CrCl2I (Cmcm)

CrCl2I was derived from VCl2I (Cmcm) by replacing V by Cr.

Structure relaxed by r2SCAN+rVV10 in our DFT code. Also run on that structure: the hybrid HSE06 (our DFT code). Relaxed separately: rVV10 (our DFT code) and optPBE-vdW (VASP).

Computing times, on virtual CPUs of a shared Intel Xeon server
Method | k-points | One run
r2SCAN+rVV10 (our DFT code) | 6×6×6 | 94 s on 6 CPUs
r2SCAN+rVV10 (VASP) | 6×6×6 | not given
rVV10 (our DFT code) | 6×6×6 | 3.3 min on 1 CPU
optPBE-vdW (VASP) | 6×6×6 | not given
HSE06 (our DFT code) | 6×6×6 | 2.2 min on 12 CPUs
PBEsol+DMFT (w2dynamics) | 6×6×6 | not given
One run is the wall time to compute the 8-atom cell from scratch, at fixed geometry with those k-points, plus any analysis of its bands, orbitals and charges, which differs between methods. DMFT's k-points and times are for primitive cells, which can have fewer atoms, and one run covers its bands and all the iterations of its loop.

Spin-orbit coupling is left out of the properties listed below, though the crystal holds I. The formation energy's elemental references include the I2 molecule. optPBE-vdW is a nonlocal van der Waals functional whose exchange was fitted to molecular dimers. optPBE-vdW typically makes a semiconductor's gap 1.0 eV too narrow. Bulk CrCl2I was computed with parallel spins. At its relaxed geometry under rVV10, the lower of two antiparallel starts ends about 75 meV per magnetic atom lower, so the moment, gap and stability given are not the ground state's.

The crystal is orthorhombic, Cmcm (No. 63), with a = 10.895 Å, b = 6.791 Å, c = 6.132 Å. Its sites are Cl 8g (0.3544, 0.380, 1/4); Cr 4a (0, 0, 0); I 4c (0, 0.332, 1/4).

At 0 K, rVV10 finds almost no stiffness against one strain.

Property | Method and value
Band gap (eV) | r2SCAN+rVV10 gives 1.13, HSE06 gives 1.82, rVV10 gives 0.70, optPBE-vdW gives 0.74
Formation energy (eV/atom) | r2SCAN+rVV10 gives −1.319, rVV10 gives −1.103, optPBE-vdW gives −1.118
Spin moment per atom (μB) | r2SCAN+rVV10 gives 0.75, HSE06 gives 0.75, rVV10 gives 0.75, optPBE-vdW gives 0.75
Volume per atom (Å³) | r2SCAN+rVV10 gives 28.36, rVV10 gives 28.08, optPBE-vdW gives 29.25
Harmonic-mean electron mass (m_e) | HSE06 gives 0.438
Harmonic-mean hole mass (m_e) | HSE06 gives 3.48

In r2SCAN+rVV10 the valence edge is mainly I p. Local-orbital LDA in the program SIESTA disagrees on the volume per atom, giving 25.38 Å³. Dynamical mean-field theory (PBEsol+DMFT in w2dynamics; U = 5.7 eV and J = 0.7 eV on Cr d; a static U of 4 eV on Cl p and 3 eV on I p) describes the paramagnet at 600 K. Such results depend on U and J, and a gap is typically 0.6 eV off. The paramagnet is an insulator, whose states are 41% Cr d just below the gap and 59% just above. It has a gap of about 1.3 eV and unscreened d moments of up to 3.1 μB.